Tetragonal Cs2RbTaSe8 from first principles

Cs2RbTaSe8 was built from Rb3TaO8 (I-42m) by replacing 66.7% of the Rb by Cs in an ordered pattern, then replacing O by Se.

The geometry is from LDA (our DFT code, 420 eV cutoff) under symmetry constraints. Single-point runs followed with the hybrid HSE06@PBE (GPAW). Values from the machine-learned potential MACE-MPA-0 follow a separate relaxation.

Computing times, on virtual CPUs of a shared Intel Xeon (Granite Rapids) server
Method | k-points | One run
LDA (our DFT code) | 4×4×4 | 2.1 min on 1 CPU
r2SCAN (our DFT code) | 4×4×4 | 82 s on 1 CPU
HSE06@PBE (GPAW) | 2×2×2 | not given
MACE-MPA-0 | n/a | under 1 s on 1 CPU
One run is the wall time to compute the 12-atom cell from scratch, at fixed geometry with those k-points, plus any analysis of its bands, orbitals and charges, which differs between methods.

The crystal is tetragonal (I-42m). Its primitive cell in POSCAR format:
Cs2RbTaSe8
1.0
-4.3538 4.3538 4.7807
4.3538 -4.3538 4.7807
4.3538 4.3538 -4.7807
Se Rb Cs Ta
8 1 2 1
Direct
0.2294 0.2294 0.4335
0.2041 0.7706 0
0.7706 0.2041 0
0.7959 0.7959 0.5665
0.6589 0.6589 0.7343
0.0754 0.3411 0
0.3411 0.0754 0
0.9246 0.9246 0.2657
0.5 0.5 0
0.25 0.75 0.5
0.75 0.25 0.5
0 0 0

Property | Method and value
Band gap (eV) | LDA gives 0.50, HSE06@PBE gives 1.70
Formation energy (eV/atom) | LDA gives −0.728, MACE-MPA-0 gives −0.745
Volume per atom (Å³) | LDA gives 30.21, MACE-MPA-0 gives 35.90
Harmonic-mean electron mass (m_e) | LDA gives 0.625
Harmonic-mean hole mass (m_e) | LDA gives 1.07

In LDA the gap is indirect; the valence edge is mainly Se p; the conduction edge is mainly Ta d. r2SCAN in our DFT code disagrees on the harmonic-mean electron mass, giving 0.905 m_e.

At 0 K, LDA finds a vibration that is very soft or unstable, though LDA in the program VASP finds no imaginary vibration at the zone centre.